Relaxed structures: Ru3Co3Ge2Si4

One point defect at a time was put into Ru3Co3Ge2Si4: Co vacancy (site 2 of 3); Co-on-Ru antisite (next to 4 Co, 2 Ge, 2 Ru and 6 Si); Ru vacancy (next to 2 Co, 4 Ge, 4 Ru and 4 Si). The perfect cell has 36 atoms. Its lattice was held, and the atoms relaxed.

A neutral Co vacancy (site 2 of 3) in Ru3Co3Ge2Si4 (Amm2), 36-atom cell, spin-polarized, relaxed in r2SCAN:
35
Lattice="5.8048 4.0948 0 0 -6.1421 -6.0955 0 6.1421 -6.0955" pbc="T T T"
Co 5.772 4.088 -12.124
Si 1.577 -0.004 -10.393
Co 2.909 2.015 -10.262
Si 4.312 4.114 -10.237
Ru 2.902 0 -8.159
Ru 0.012 -4.098 -8.094
Ge 1.451 -2.028 -8.086
Ge 1.446 2.031 -8.088
Ge 4.353 2.028 -8.086
Ru 0 4.095 -8.085
Ru 2.894 4.059 -8.141
Ru 5.792 4.098 -8.094
Ge 4.289 6.144 -7.948
Si 1.482 -4.058 -6.041
Co 0 -2.047 -6.035
Co 2.913 -2.032 -6.043
Si 1.497 -0.007 -6.042
Si 4.308 0.007 -6.042
Co 2.892 2.032 -6.043
Co 0.032 2.054 -6.028
Si 1.51 4.083 -6.048
Si 4.323 4.058 -6.041
Si 4.295 8.201 -6.048
Si 4.228 6.146 -4.297
Si 1.493 -2.02 -4.153
Si 4.312 2.02 -4.153
Co 2.896 4.127 -4.166
Ru 0.001 -4.105 -4.11
Co 2.902 0 -4.121
Si 1.492 2.028 -4.142
Ru 0 4.095 -4.136
Ru 5.803 4.105 -4.11
Ru 2.911 2.083 -2.045
Ge 4.359 4.111 -1.992
Ge 1.516 -0.002 -1.852

A neutral Co vacancy (site 2 of 3) in Ru3Co3Ge2Si4 (Amm2), 36-atom cell, spin-polarized, relaxed in PBEsol:
35
Lattice="5.8259 4.0742 0 0 -6.1113 -6.046 0 6.1113 -6.046" pbc="T T T"
Co 0.015 -0.011 -12.024
Si 1.575 -0.004 -10.282
Co 2.921 2.013 -10.164
Si 4.357 4.093 -10.152
Ru 2.913 0 -8.1
Ru 2.905 4.038 -8.103
Ru 0.009 -4.075 -8.035
Ge 1.463 -2.02 -7.987
Ge 1.439 2.024 -8.013
Ge 4.363 2.02 -7.987
Ru 0 4.074 -8.046
Ru 5.816 4.075 -8.035
Ge 4.302 6.114 -7.888
Si 1.513 -4.046 -5.994
Co 0 -2.037 -5.979
Co 3.006 -2.026 -5.993
Si 1.508 -0.019 -5.992
Si 4.318 0.019 -5.992
Co 2.819 2.026 -5.993
Si 4.313 4.046 -5.994
Si 1.501 4.076 -5.999
Co 5.811 6.122 -5.978
Si 4.325 8.147 -5.999
Si 4.251 6.115 -4.236
Ru 0.005 -4.07 -4.091
Si 1.505 -2.011 -4.145
Co 2.913 0 -4.087
Si 1.469 2.018 -4.106
Si 4.32 2.011 -4.145
Ru 0 4.074 -4.088
Co 2.904 4.098 -4.118
Ru 5.821 4.07 -4.091
Ru 2.92 2.074 -2.057
Ge 4.386 4.088 -1.967
Ge 1.524 -0.003 -1.842

A neutral Co-on-Ru antisite (next to 4 Co, 2 Ge, 2 Ru and 6 Si) in Ru3Co3Ge2Si4 (Amm2), 36-atom cell, spin-polarized, relaxed in r2SCAN:
36
Lattice="5.8048 4.0948 0 0 -6.1421 -6.0955 0 6.1421 -6.0955" pbc="T T T"
Co 0 0 -12.149
Si 1.497 0.004 -10.262
Si 4.308 4.091 -10.262
Co 2.902 2.047 -10.23
Ge 1.46 -2.046 -8.076
Ru 0 0 -8.101
Ru 2.909 -0.007 -8.121
Ge 1.463 2.045 -8.081
Ge 4.341 2.05 -8.081
Ru 2.896 4.102 -8.121
Ge 4.345 6.141 -8.076
Si 1.485 -4.114 -6.044
Co 0.001 -2.023 -6.028
Co 2.889 -2.046 -6.043
Si 1.436 0.002 -6.001
Si 4.317 -0.014 -6.049
Co 2.902 2.047 -6.036
Si 1.488 4.109 -6.049
Si 4.369 4.093 -6.001
Co 2.916 6.141 -6.043
Co 5.804 6.118 -6.028
Si 4.319 8.209 -6.044
Si 1.481 -2.017 -4.155
Si 1.474 2.009 -4.16
Si 4.331 2.086 -4.16
Si 4.324 6.111 -4.155
Co 0 0 -4.119
Co 2.884 0.004 -4.135
Ru 5.791 0.01 -4.124
Ru 0.014 4.084 -4.124
Co 2.921 4.091 -4.135
Ge 1.444 0.001 -2.028
Ru 0.004 2.039 -2.028
Ru 2.902 2.047 -2.04
Ru 5.801 2.055 -2.028
Ge 4.361 4.094 -2.028

A neutral Co-on-Ru antisite (next to 4 Co, 2 Ge, 2 Ru and 6 Si) in Ru3Co3Ge2Si4 (Amm2), 36-atom cell, spin-polarized, relaxed in PBEsol:
36
Lattice="5.8259 4.0742 0 0 -6.1113 -6.046 0 6.1113 -6.046" pbc="T T T"
Co 0 0 -12.049
Si 1.495 0.001 -10.183
Si 4.33 4.073 -10.183
Co 2.913 2.037 -10.139
Ru 2.922 -0.002 -8.067
Ru 2.904 4.076 -8.067
Ge 1.463 -2.033 -8.001
Ru 0 0 -8.036
Ge 1.466 2.034 -7.998
Ge 4.359 2.041 -7.998
Ge 4.362 6.107 -8.001
Si 1.505 -4.084 -5.996
Co 0.001 -2.014 -5.974
Co 2.906 -2.032 -5.999
Si 4.335 -0.007 -6.001
Co 2.913 2.037 -5.984
Si 1.491 4.082 -6.001
Co 2.919 6.106 -5.999
Co 5.825 6.088 -5.974
Si 4.321 8.158 -5.996
Si 1.453 0.001 -5.934
Si 4.373 4.073 -5.934
Ru 0.01 -4.071 -4.098
Si 1.49 -1.989 -4.132
Co 0 0 -4.084
Co 2.964 0.004 -4.095
Si 1.473 1.986 -4.134
Si 4.352 2.088 -4.134
Co 2.862 4.07 -4.095
Si 4.336 6.064 -4.132
Ru 5.815 8.145 -4.098
Ge 1.455 -0.001 -2.024
Ru 0.005 2.027 -2.01
Ru 2.913 2.037 -2.029
Ru 5.821 2.047 -2.01
Ge 4.371 4.075 -2.024

A neutral Ru vacancy (next to 2 Co, 4 Ge, 4 Ru and 4 Si) in Ru3Co3Ge2Si4 (Amm2), 36-atom cell, spin-polarized, relaxed in r2SCAN:
35
Lattice="5.8048 4.0948 0 0 -6.1421 -6.0955 0 6.1421 -6.0955" pbc="T T T"
Co 0 0 -12.139
Si 1.483 0.006 -10.239
Co 2.902 2.047 -10.23
Si 4.322 4.089 -10.239
Ru 0.013 -4.068 -8.102
Ge 1.387 -1.905 -8.079
Ru 2.938 0.035 -8.115
Ge 1.354 1.906 -8.072
Ge 4.45 2.189 -8.072
Ru 2.867 4.059 -8.115
Ge 4.418 6 -8.079
Ru 5.792 8.163 -8.102
Si 1.499 -4.093 -6.057
Si 1.454 0.007 -6.071
Si 4.313 0.006 -6.051
Si 1.492 4.088 -6.051
Si 4.351 4.087 -6.071
Si 4.306 8.188 -6.057
Co 0.015 -2.024 -6.031
Co 2.899 -2.044 -6.041
Co 2.902 2.047 -6.05
Co 2.906 6.139 -6.041
Co 5.79 6.119 -6.031
Si 1.508 -2.058 -4.144
Ru 0 0 -4.126
Co 2.881 -0.004 -4.145
Ru 5.798 0.024 -4.149
Si 4.289 2.041 -4.148
Si 1.515 2.053 -4.148
Ru 0.007 4.071 -4.149
Co 2.924 4.099 -4.145
Si 4.297 6.153 -4.144
Ge 1.458 -0.001 -1.981
Ru 2.902 2.047 -2.03
Ge 4.346 4.095 -1.981

A neutral Ru vacancy (next to 2 Co, 4 Ge, 4 Ru and 4 Si) in Ru3Co3Ge2Si4 (Amm2), 36-atom cell, spin-polarized, relaxed in PBEsol:
35
Lattice="5.8259 4.0742 0 0 -6.1113 -6.046 0 6.1113 -6.046" pbc="T T T"
Co 0 0 -12.042
Si 1.479 0.004 -10.155
Co 2.913 2.037 -10.152
Si 4.347 4.07 -10.155
Ru 2.972 0.044 -8.069
Ru 2.854 4.03 -8.069
Ru 0.021 -4.046 -8.04
Ge 1.397 -1.886 -8.007
Ge 1.353 1.886 -7.993
Ge 4.473 2.188 -7.993
Ge 4.429 5.96 -8.007
Ru 5.805 8.12 -8.04
Si 1.51 -4.065 -6.011
Co 0.019 -2.015 -5.971
Co 2.914 -2.034 -5.989
Si 1.46 0.006 -6.023
Si 4.326 0.014 -6.003
Co 2.913 2.037 -5.998
Si 1.5 4.06 -6.003
Si 4.366 4.068 -6.023
Co 2.912 6.109 -5.989
Co 5.807 6.089 -5.971
Si 4.316 8.14 -6.011
Ru 0 -4.071 -4.117
Si 1.507 -2.046 -4.117
Ru 0 0 -4.085
Co 2.892 -0.006 -4.108
Si 1.512 2.043 -4.122
Si 4.314 2.031 -4.122
Ru 0 4.071 -4.117
Co 2.934 4.08 -4.108
Si 4.319 6.12 -4.117
Ge 1.463 -0.003 -1.953
Ru 2.913 2.037 -2.028
Ge 4.363 4.077 -1.953
